Relaxed structures: In3Al3P2As4

Biaxial strain was applied to In3Al3P2As4 in the (010) plane. Positive strain is tensile. Indices refer to the conventional cell of the ordered crystal (Cm). The atoms and the rest of the lattice relaxed, so that the only stress is the imposed one.

In3Al3P2As4 (Cm), -0.8% biaxial strain in the (010) plane, relaxed in PBEsol (VASP):
{"group": "Cm", "cell": {"a": 13.528, "b": 4.127, "c": 11.526, "beta": 115.23}, "sites": [["Al", "2a", 0.1653, 0, 0.2184], ["Al", "2a", 0.3315, 0.5, 0.5398], ["Al", "2a", 0.4977, 0, 0.3777], ["As", "2a", 0.008, 0, 0.0084], ["As", "2a", 0.1624, 0.5, 0.3372], ["As", "2a", 0.3297, 0, 0.1809], ["As", "2a", 0.4919, 0.5, 0.4914], ["In", "2a", 0.0021, 0.5, 0.8677], ["In", "2a", 0.172, 0, 0.7032], ["In", "2a", 0.3313, 0.5, 0.0456], ["P", "2a", 0.1719, 0.5, 0.8289], ["P", "2a", 0.3362, 0, 0.6507]]}

In3Al3P2As4 (Cm), +0.8% biaxial strain in the (010) plane, relaxed in PBEsol (VASP):
{"group": "Cm", "cell": {"a": 13.746, "b": 4.082, "c": 11.712, "beta": 115.23}, "sites": [["Al", "2a", 0.1656, 0, 0.2173], ["Al", "2a", 0.3315, 0.5, 0.5391], ["Al", "2a", 0.4974, 0, 0.3764], ["As", "2a", 0.0079, 0, 0.0094], ["As", "2a", 0.1626, 0.5, 0.3382], ["As", "2a", 0.3297, 0, 0.1815], ["As", "2a", 0.4919, 0.5, 0.4926], ["In", "2a", 0.0024, 0.5, 0.867], ["In", "2a", 0.1717, 0, 0.7021], ["In", "2a", 0.3313, 0.5, 0.0441], ["P", "2a", 0.1717, 0.5, 0.83], ["P", "2a", 0.3362, 0, 0.6524]]}

In3Al3P2As4 (Cm), +1.6% biaxial strain in the (010) plane, relaxed in PBEsol (VASP):
{"group": "Cm", "cell": {"a": 13.855, "b": 4.062, "c": 11.805, "beta": 115.23}, "sites": [["Al", "2a", 0.1657, 0, 0.2169], ["Al", "2a", 0.3315, 0.5, 0.5388], ["Al", "2a", 0.4973, 0, 0.3758], ["As", "2a", 0.0079, 0, 0.0098], ["As", "2a", 0.1626, 0.5, 0.3386], ["As", "2a", 0.3298, 0, 0.1817], ["As", "2a", 0.492, 0.5, 0.4931], ["In", "2a", 0.0025, 0.5, 0.8667], ["In", "2a", 0.1716, 0, 0.7017], ["In", "2a", 0.3313, 0.5, 0.0434], ["P", "2a", 0.1717, 0.5, 0.8305], ["P", "2a", 0.3361, 0, 0.653]]}

In3Al3P2As4 (Cm), +1.6% biaxial strain in the (010) plane, other dimensions held, relaxed in PBEsol (VASP):
{"group": "Cm", "cell": {"a": 13.855, "b": 4.104, "c": 11.805, "beta": 115.23}, "sites": [["Al", "2a", 0.1656, 0, 0.2171], ["Al", "2a", 0.3316, 0.5, 0.5391], ["Al", "2a", 0.4973, 0, 0.3762], ["As", "2a", 0.0078, 0, 0.0094], ["As", "2a", 0.1626, 0.5, 0.3382], ["As", "2a", 0.3298, 0, 0.1813], ["As", "2a", 0.4921, 0.5, 0.4927], ["In", "2a", 0.0025, 0.5, 0.8671], ["In", "2a", 0.1716, 0, 0.7023], ["In", "2a", 0.3313, 0.5, 0.0439], ["P", "2a", 0.1717, 0.5, 0.8301], ["P", "2a", 0.3361, 0, 0.6526]]}
